Relaxed structures: AuSbPI

Hydrostatic pressure was applied to AuSbPI. The atoms and the lattice relaxed at each pressure.

AuSbPI (Pmc21), at 1 GPa, relaxed in PBE+D3(BJ) (VASP):
{"group": "Pmc2_1", "cell": {"a": 4.114, "b": 5.105, "c": 9.13}, "sites": [["Au", "2a", 0, 0.0303, 0.0727], ["I", "2a", 0, 0.3342, 0.8096], ["P", "2b", 0.5, 0.2598, 0.1563], ["Sb", "2b", 0.5, 0.2754, 0.4614]]}

AuSbPI (Pmc21), at 2 GPa, relaxed in PBE+D3(BJ) (VASP):
{"group": "Pmc2_1", "cell": {"a": 4.093, "b": 5.063, "c": 9.123}, "sites": [["Au", "2a", 0, 0.0308, 0.0726], ["I", "2a", 0, 0.3319, 0.8093], ["P", "2b", 0.5, 0.2635, 0.1565], ["Sb", "2b", 0.5, 0.2769, 0.4616]]}

AuSbPI (Pmc21), at 4 GPa, relaxed in PBE+D3(BJ) (VASP):
{"group": "Pmc2_1", "cell": {"a": 4.054, "b": 4.986, "c": 9.117}, "sites": [["Au", "2a", 0, 0.0323, 0.0725], ["I", "2a", 0, 0.3278, 0.8089], ["P", "2b", 0.5, 0.2701, 0.1568], ["Sb", "2b", 0.5, 0.2791, 0.4618]]}
